Zn2Si2P2SbAs (C2)

This crystal was built from ZnSiPAs (I212121) by replacing 50% of the As by Sb in an ordered pattern.

Our DFT code relaxed the cell in HSE06, with our DFT code's soft PAW datasets, plane waves to 420 eV, Gaussian smearing of 0.02 eV. A copy was also relaxed with r2SCAN (our DFT code) and the machine-learned potential PET-OMAD-S+D3(BJ).

Computing times, on virtual CPUs of a shared AMD EPYC server
Method | k-points | One run
HSE06 (our DFT code) | 6×6×6 | 2.1 min on 4 CPUs
r2SCAN (our DFT code) | 6×6×6 | 1.8 min on 1 CPU
r2SCAN-L (VASP) | 6×6×6 | not given
SCAN (VASP) | 6×6×6 | not given
DD-RSH-CAM (our DFT code) | 3×3×3 | 87 s on 1 CPU
PET-OMAD-S+D3(BJ) | n/a | under 1 s on 1 CPU
One run is the wall time to compute the 8-atom cell from scratch, at fixed geometry with those k-points, plus any analysis of its bands, orbitals and charges, which differs between methods. One run of DD-RSH-CAM (our DFT code) leaves out the run for its permittivity.

Spin-orbit coupling is left out of the properties listed below, though the crystal holds Sb. The formation energy's elemental references include orthorhombic P.

The crystal is monoclinic (C2). Its primitive cell in extended XYZ format, in Å:
8
Lattice="-2.7927 2.8678 5.4931 2.7927 -2.7963 5.4566 2.7927 2.7963 -5.4566" pbc="T T T"
Si 2.856 1.363 1.289
Si 2.856 -1.327 4.186
P 1.412 0.136 0.001
P 1.412 -0.101 5.474
Zn -0.074 4.329 1.256
Zn -0.074 1.37 4.255
Sb 1.433 2.85 2.756
As 4.142 0.018 2.737

Band gap (eV): HSE06 gives 1.55, r2SCAN gives 1.17
Formation energy (eV/atom): HSE06 gives −0.230, r2SCAN gives −0.230, PET-OMAD-S+D3(BJ) gives −0.110
Volume per atom (Å³): HSE06 gives 21.65, r2SCAN gives 21.48, PET-OMAD-S+D3(BJ) gives 20.57
Bulk modulus (GPa): PET-OMAD-S+D3(BJ) gives 80
Harmonic-mean hole mass (m_e): r2SCAN gives 0.22

In HSE06 the gap is direct. PBEsol in our DFT code disagrees on the band gap, giving 0.78 eV.

At 0 K, HSE06 finds no imaginary vibration at the zone centre. Its HSE06 energy of mixing from ZnSiPAs and ZnSiPSb in the I212121 structure is +5 meV/atom.